Crystal record: TiWRu6Al4 (Pmmm)

TiWRu6Al4 was built from TiRu3Al2 (Cmmm; itself made from RuAl by substitution) by making a 1 + 1 superlattice of Ti and W (010) planes ({110} on the underlying cubic axes).

We optimised the atoms and lattice with plane-wave r2SCAN in VASP, keeping the symmetry. For comparison we relaxed it with PBEsol (GPAW) and the machine-learned potential PET-MAD-S 1.6.

Computing times, on virtual CPUs of a shared Intel Xeon server
Method | k-points | One run
r2SCAN (VASP) | 11×8×3 | not given
r2SCAN (GPAW) | 11×8×3 | 4.4 min on 8 CPUs
PBEsol (GPAW) | 11×8×3 | 2.5 min on 8 CPUs
MS-B86bl (VASP) | 11×8×3 | not given
LAK (VASP) | 11×8×3 | not given
PET-MAD-S 1.6 | n/a | under 1 s on 1 CPU
One run is the wall time to compute the 12-atom cell from scratch, at fixed geometry with those k-points, plus any analysis of its bands, orbitals and charges, which differs between methods.

The density of states is a broadened average over interpolated bands, and can be 20% or more from the value at the Fermi level itself.

data_TiWRu6Al4
_symmetry_space_group_name_H-M 'Pmmm'
_symmetry_Int_Tables_number 47
_cell_length_a 3.044
_cell_length_b 4.276
_cell_length_c 12.714
_cell_angle_alpha 90
_cell_angle_beta 90
_cell_angle_gamma 90
loop_
_atom_site_label
_atom_site_fract_x
_atom_site_fract_y
_atom_site_fract_z
Al1 0 0 0.169
Al2 0 0.5 0.3364
W1 0 0.5 0
Ti1 0 0 0.5
Ru1 0.5 0 0.33
Ru2 0.5 0.5 0.1646
Ru3 0.5 0 0
Ru4 0.5 0.5 0.5

At 0 K, PET-MAD-S 1.6 finds no imaginary vibration in a supercell of 48 atoms.

Method | Formation energy (eV/atom) | Volume per atom (Å³) | Bulk modulus (GPa) | Density of states within 0.4 eV of E_F (states/eV per atom)
r2SCAN | −0.696 | 13.79 | n/a | 0.45
PBEsol | −0.589 | 13.66 | n/a | 0.50
PET-MAD-S 1.6 | −0.668 | 13.78 | 204 | n/a

It has no band gap in r2SCAN, and the states at the Fermi level are mainly Ru d.